Relaxed structures: WMo4N5

One point defect at a time was put into WMo4N5: N vacancy (site 2 of 3); Mo vacancy (site 1 of 2). The perfect cell has 40 atoms. Its lattice was held, and the atoms relaxed.

WMo4N5 (P-6m2), relaxed in r2SCAN+SOC:
{"group": "P-6m2", "cell": {"a": 2.858, "c": 14.292}, "sites": [["Mo", "2g", 0, 0, 0.0997], ["Mo", "2g", 0, 0, 0.2985], ["N", "1e", "2/3", "1/3", 0], ["N", "2i", "2/3", "1/3", 0.1993], ["N", "2i", "2/3", "1/3", 0.4036], ["W", "1b", 0, 0, 0.5]]}

A neutral N vacancy (site 2 of 3) in WMo4N5 (P-6m2), 40-atom cell, relaxed in r2SCAN:
{"group": "P3m1", "cell": {"a": 5.715, "c": 14.295}, "sites": [["Mo", "1c", "2/3", "1/3", 0.1001], ["Mo", "1c", "2/3", "1/3", 0.2974], ["Mo", "1c", "2/3", "1/3", 0.7013], ["Mo", "1c", "2/3", "1/3", 0.9008], ["Mo", "3d", 0.1649, 0.3298, 0.2975], ["Mo", "3d", 0.1652, 0.3304, 0.1018], ["Mo", "3d", 0.166, 0.332, 0.7016], ["Mo", "3d", 0.1666, 0.3332, 0.9016], ["N", "1a", 0, 0, 0.0074], ["N", "1a", 0, 0, 0.3963], ["N", "1a", 0, 0, 0.5936], ["N", "1a", 0, 0, 0.804], ["N", "3d", 0.001, 0.5005, 0.5945], ["N", "3d", 0.0011, 0.5006, 0.8014], ["N", "3d", 0.0034, 0.5017, 0.2004], ["N", "3d", 0.5016, 0.0033, 0.402], ["N", "3d", 0.5017, 0.0034, 0.0013], ["W", "1c", "2/3", "1/3", 0.499], ["W", "3d", 0.1669, 0.3337, 0.4984]]}

A neutral N vacancy (site 2 of 3) in WMo4N5 (P-6m2), 40-atom cell, relaxed in PBEsol:
{"group": "P3m1", "cell": {"a": 5.687, "c": 14.199}, "sites": [["Mo", "1c", "2/3", "1/3", 0.1], ["Mo", "1c", "2/3", "1/3", 0.2977], ["Mo", "1c", "2/3", "1/3", 0.7013], ["Mo", "1c", "2/3", "1/3", 0.9008], ["Mo", "3d", 0.1657, 0.3315, 0.2979], ["Mo", "3d", 0.1658, 0.3316, 0.1013], ["Mo", "3d", 0.1665, 0.333, 0.7014], ["Mo", "3d", 0.1666, 0.3331, 0.9014], ["N", "1a", 0, 0, 0.0071], ["N", "1a", 0, 0, 0.3954], ["N", "1a", 0, 0, 0.5949], ["N", "1a", 0, 0, 0.8031], ["N", "3d", 0.0009, 0.5005, 0.5958], ["N", "3d", 0.0009, 0.5005, 0.8013], ["N", "3d", 0.0032, 0.5016, 0.2001], ["N", "3d", 0.5014, 0.0028, 0.0013], ["N", "3d", 0.5015, 0.003, 0.4013], ["W", "1c", "2/3", "1/3", 0.4993], ["W", "3d", 0.1668, 0.3336, 0.4987]]}

A neutral Mo vacancy (site 1 of 2) in WMo4N5 (P-6m2), 40-atom cell, relaxed in r2SCAN:
{"group": "P3m1", "cell": {"a": 5.715, "c": 14.295}, "sites": [["Mo", "1c", "2/3", "1/3", 0.0879], ["Mo", "1c", "2/3", "1/3", 0.2894], ["Mo", "1c", "2/3", "1/3", 0.7095], ["Mo", "3d", 0.1663, 0.3325, 0.9], ["Mo", "3d", 0.169, 0.3379, 0.0972], ["Mo", "3d", 0.1702, 0.3404, 0.7032], ["Mo", "3d", 0.181, 0.3619, 0.2983], ["N", "1a", 0, 0, 0.1908], ["N", "1a", 0, 0, 0.4099], ["N", "1a", 0, 0, 0.6023], ["N", "1a", 0, 0, 0.8063], ["N", "1a", 0, 0, 0.9932], ["N", "3d", 0.0035, 0.5017, 0.7973], ["N", "3d", 0.0052, 0.5026, 0], ["N", "3d", 0.5, 0.0001, 0.4101], ["N", "3d", 0.5004, 0.0007, 0.6008], ["N", "3d", 0.5024, 0.0049, 0.1921], ["W", "1c", "2/3", "1/3", 0.5037], ["W", "3d", 0.1682, 0.3365, 0.5033]]}

A neutral Mo vacancy (site 1 of 2) in WMo4N5 (P-6m2), 40-atom cell, relaxed in PBEsol:
{"group": "P3m1", "cell": {"a": 5.687, "c": 14.199}, "sites": [["Mo", "1c", "2/3", "1/3", 0.0907], ["Mo", "1c", "2/3", "1/3", 0.295], ["Mo", "1c", "2/3", "1/3", 0.7094], ["Mo", "3d", 0.1666, 0.3332, 0.9003], ["Mo", "3d", 0.1682, 0.3364, 0.2984], ["Mo", "3d", 0.1689, 0.3378, 0.0981], ["Mo", "3d", 0.1693, 0.3386, 0.7024], ["N", "1a", 0, 0, 0.1947], ["N", "1a", 0, 0, 0.4033], ["N", "1a", 0, 0, 0.6017], ["N", "1a", 0, 0, 0.8061], ["N", "1a", 0, 0, 0.9945], ["N", "3d", 0.0015, 0.5007, 0.4041], ["N", "3d", 0.0032, 0.5016, 0.7985], ["N", "3d", 0.0038, 0.5019, 0.0011], ["N", "3d", 0.5006, 0.0011, 0.6002], ["N", "3d", 0.5011, 0.0023, 0.1962], ["W", "1c", "2/3", "1/3", 0.5019], ["W", "3d", 0.1675, 0.335, 0.5014]]}

A neutral Mo vacancy (site 1 of 2) in WMo4N5 (P-6m2), 40-atom cell, relaxed in r2SCAN+SOC:
{"group": "P3m1", "cell": {"a": 5.716, "c": 14.292}, "sites": [["Mo", "1c", "2/3", "1/3", 0.088], ["Mo", "1c", "2/3", "1/3", 0.2898], ["Mo", "1c", "2/3", "1/3", 0.7095], ["Mo", "3d", 0.1662, 0.3324, 0.9], ["Mo", "3d", 0.169, 0.338, 0.0973], ["Mo", "3d", 0.1701, 0.3403, 0.7031], ["Mo", "3d", 0.18, 0.3601, 0.2984], ["N", "1a", 0, 0, 0.1913], ["N", "1a", 0, 0, 0.4092], ["N", "1a", 0, 0, 0.6021], ["N", "1a", 0, 0, 0.8063], ["N", "1a", 0, 0, 0.9933], ["N", "3d", 0.0001, 0.5001, 0.4096], ["N", "3d", 0.0035, 0.5018, 0.7973], ["N", "3d", 0.0052, 0.5026, 0.0002], ["N", "3d", 0.5004, 0.0007, 0.6007], ["N", "3d", 0.5023, 0.0046, 0.1925], ["W", "1c", "2/3", "1/3", 0.5035], ["W", "3d", 0.1682, 0.3365, 0.5031]]}
